Relaxed structures: HfTi3O8

One point defect at a time was put into HfTi3O8: O vacancy (site 3 of 8); Ti vacancy (site 1 of 3); Hf-on-Ti antisite (site 3 of 3). The perfect cell has 36 atoms. Its lattice was held, and the atoms relaxed.

A neutral O vacancy (site 3 of 8) in HfTi3O8 (Cm), 36-atom cell, spin-polarized, relaxed in r2SCAN (VASP):
35
Lattice="0 2.7555 7.1433 -5.7681 -5.2709 -0.0042 5.7681 -5.2709 -0.0042" pbc="T T T"
Ti 0 -10.505 0.007
O -3.87 -5.604 0.002
O 3.87 -5.604 0.002
O 0 -5.56 0.134
O -1.915 -7.049 0.725
O 1.915 -7.049 0.725
O 0 -1.821 0.687
Hf 0 -7.541 0.927
Hf -1.929 -2.278 0.899
Hf 1.929 -2.278 0.899
O 0 -9.495 1.639
O -1.987 -4.226 1.656
O 1.987 -4.226 1.656
O -1.932 -2.018 2.904
O 1.932 -2.018 2.904
O 0 -7.361 3.005
Ti 0 1.26 3.545
Ti -1.939 -3.936 3.595
Ti 1.939 -3.936 3.595
O 0 -4.289 3.688
O -3.878 -4.299 3.819
O 3.878 -4.299 3.819
O -1.928 -5.774 4.292
O 1.928 -5.774 4.292
O 0 -0.559 4.341
Ti 0 -6.095 4.43
Ti -1.917 -0.931 4.46
Ti 1.917 -0.931 4.46
O -1.893 -2.839 5.194
O 1.893 -2.839 5.194
O 0 -5.954 6.338
O -1.945 -0.669 6.366
O 1.945 -0.669 6.366
Ti -1.92 -2.48 7.082
Ti 1.92 -2.48 7.082

A neutral O vacancy (site 3 of 8) in HfTi3O8 (Cm), 36-atom cell, spin-polarized, relaxed in PBEsol (VASP):
35
Lattice="0 2.7433 7.1221 -5.7515 -5.259 0.0003 5.7515 -5.259 0.0003" pbc="T T T"
Ti 0 -10.479 0.035
O 0 -5.553 0.135
O -1.91 -7.027 0.74
O 1.91 -7.027 0.74
O 0 -1.808 0.704
Hf 0 -7.524 0.933
Hf -1.924 -2.278 0.9
Hf 1.924 -2.278 0.9
O 0 -9.488 1.648
O -1.986 -4.221 1.654
O 1.986 -4.221 1.654
O -1.924 -2.019 2.902
O 1.924 -2.019 2.902
O 0 -7.351 3.015
Ti 0 1.243 3.528
Ti -1.944 -3.928 3.586
Ti 1.944 -3.928 3.586
O 0 -4.287 3.677
O -3.87 -4.287 3.816
O 3.87 -4.287 3.816
O -1.926 -5.765 4.285
O 1.926 -5.765 4.285
O 0 -0.559 4.329
Ti 0 -6.052 4.41
Ti -1.912 -0.93 4.448
Ti 1.912 -0.93 4.448
O -1.886 -2.84 5.181
O 1.886 -2.84 5.181
O 0 -5.953 6.323
O -1.935 -0.674 6.347
O 1.935 -0.674 6.347
O -3.864 -2.851 7.115
O 3.864 -2.851 7.115
Ti -1.915 -2.482 7.059
Ti 1.915 -2.482 7.059

A neutral Ti vacancy (site 1 of 3) in HfTi3O8 (Cm), 36-atom cell, spin-polarized, relaxed in r2SCAN (VASP):
35
Lattice="0 2.7555 7.1433 -5.7681 -5.2709 -0.0042 5.7681 -5.2709 -0.0042" pbc="T T T"
O 0 -5.581 0.113
O 0 -1.858 0.432
O -3.744 -5.354 0.509
O 3.744 -5.354 0.509
O -1.926 -7.064 0.67
O 1.926 -7.064 0.67
Hf 0 -7.641 0.891
Hf -1.843 -2.205 0.889
Hf 1.843 -2.205 0.889
O -1.892 -4.209 1.642
O 1.892 -4.209 1.642
O 0 -9.629 1.698
O -1.84 -2.061 2.915
O 1.84 -2.061 2.915
O 0 -7.411 2.955
O -3.848 -4.407 3.644
O 3.848 -4.407 3.644
Ti -1.915 -3.969 3.554
Ti 1.915 -3.969 3.554
Ti 0 1.191 3.613
O 0 -4.283 3.729
O -1.927 -5.796 4.257
O 1.927 -5.796 4.257
O 0 -0.571 4.408
Ti -1.96 -0.943 4.458
Ti 1.96 -0.943 4.458
Ti 0 -6.133 4.57
O 0 -8.042 5.008
O -2.062 -2.876 5.214
O 2.062 -2.876 5.214
O 0 -5.746 6.275
O -1.957 -0.659 6.347
O 1.957 -0.659 6.347
Ti -1.847 -2.476 7.054
Ti 1.847 -2.476 7.054

A neutral Ti vacancy (site 1 of 3) in HfTi3O8 (Cm), 36-atom cell, spin-polarized, relaxed in PBEsol (VASP):
35
Lattice="0 2.7433 7.1221 -5.7515 -5.259 0.0003 5.7515 -5.259 0.0003" pbc="T T T"
O 0 -5.561 0.271
O -1.909 -7.14 0.519
O 1.909 -7.14 0.519
O -3.634 -5.374 0.543
O 3.634 -5.374 0.543
O 0 -1.822 0.48
Hf 0 -7.699 0.856
Hf -1.862 -2.164 0.896
Hf 1.862 -2.164 0.896
O 0 -9.532 1.73
O -1.918 -4.202 1.668
O 1.918 -4.202 1.668
O 0 -7.297 2.886
O -1.905 -2.053 2.914
O 1.905 -2.053 2.914
Ti 0 1.153 3.523
Ti -1.935 -3.942 3.615
Ti 1.935 -3.942 3.615
O -3.819 -4.378 3.713
O 3.819 -4.378 3.713
O 0 -4.264 3.669
O -1.927 -5.778 4.284
O 1.927 -5.778 4.284
O 0 -0.608 4.322
Ti 0 -6.121 4.495
Ti -1.949 -0.933 4.464
Ti 1.949 -0.933 4.464
O 0 -8.009 4.868
O -1.985 -2.861 5.209
O 1.985 -2.861 5.209
O 0 -5.813 6.218
O -1.881 -0.665 6.346
O 1.881 -0.665 6.346
Ti -1.834 -2.485 7.074
Ti 1.834 -2.485 7.074

A neutral Hf-on-Ti antisite (site 3 of 3) in HfTi3O8 (Cm), 36-atom cell, relaxed in r2SCAN (VASP):
36
Lattice="0 2.7555 7.1433 -5.7681 -5.2709 -0.0042 5.7681 -5.2709 -0.0042" pbc="T T T"
O -3.85 -5.545 0.12
O 0 -5.529 0.075
O 3.85 -5.545 0.12
O -1.934 -7.036 0.692
O 1.934 -7.036 0.692
O 0 -1.765 0.699
Hf 0 -7.476 0.864
Hf -1.917 -2.26 0.903
Hf 1.917 -2.26 0.903
O 0 -9.443 1.58
O -1.904 -4.222 1.66
O 1.904 -4.222 1.66
O 0 -7.241 2.876
O -1.946 -2.063 2.912
O 1.946 -2.063 2.912
Ti -1.914 -3.974 3.593
Ti 1.914 -3.974 3.593
Hf 0 1.318 3.601
O -3.791 -4.402 3.738
O 3.791 -4.402 3.738
O 0 -4.324 3.754
O -1.91 -5.823 4.315
O 1.91 -5.823 4.315
O 0 -0.631 4.345
Ti 0 -6.173 4.458
Ti -1.942 -0.986 4.468
Ti 1.942 -0.986 4.468
O 0 -8.042 5.226
O -1.951 -2.859 5.202
O 1.951 -2.859 5.202
O 0 -5.879 6.346
O -1.944 -0.658 6.368
O 1.944 -0.658 6.368
Ti 0 -7.711 7.097
Ti -1.938 -2.467 7.099
Ti 1.938 -2.467 7.099

A neutral Hf-on-Ti antisite (site 3 of 3) in HfTi3O8 (Cm), 36-atom cell, relaxed in PBEsol (VASP):
36
Lattice="0 2.7433 7.1221 -5.7515 -5.259 0.0003 5.7515 -5.259 0.0003" pbc="T T T"
O -3.84 -5.532 0.122
O 0 -5.514 0.074
O 3.84 -5.532 0.122
O -1.929 -7.014 0.7
O 1.929 -7.014 0.7
O 0 -1.757 0.702
Hf 0 -7.457 0.871
Hf -1.912 -2.258 0.905
Hf 1.912 -2.258 0.905
O 0 -9.422 1.584
O -1.896 -4.216 1.661
O 1.896 -4.216 1.661
O 0 -7.226 2.879
O -1.941 -2.064 2.911
O 1.941 -2.064 2.911
Ti -1.906 -3.972 3.581
Ti 1.906 -3.972 3.581
Hf 0 1.312 3.593
O -3.777 -4.398 3.73
O 3.777 -4.398 3.73
O 0 -4.317 3.748
O -1.904 -5.814 4.31
O 1.904 -5.814 4.31
O 0 -0.634 4.34
Ti 0 -6.159 4.455
Ti -1.937 -0.984 4.458
Ti 1.937 -0.984 4.458
O 0 -8.025 5.221
O -1.945 -2.86 5.19
O 1.945 -2.86 5.19
O 0 -5.87 6.336
O -1.942 -0.663 6.351
O 1.942 -0.663 6.351
Ti 0 -7.7 7.086
Ti -1.933 -2.47 7.072
Ti 1.933 -2.47 7.072
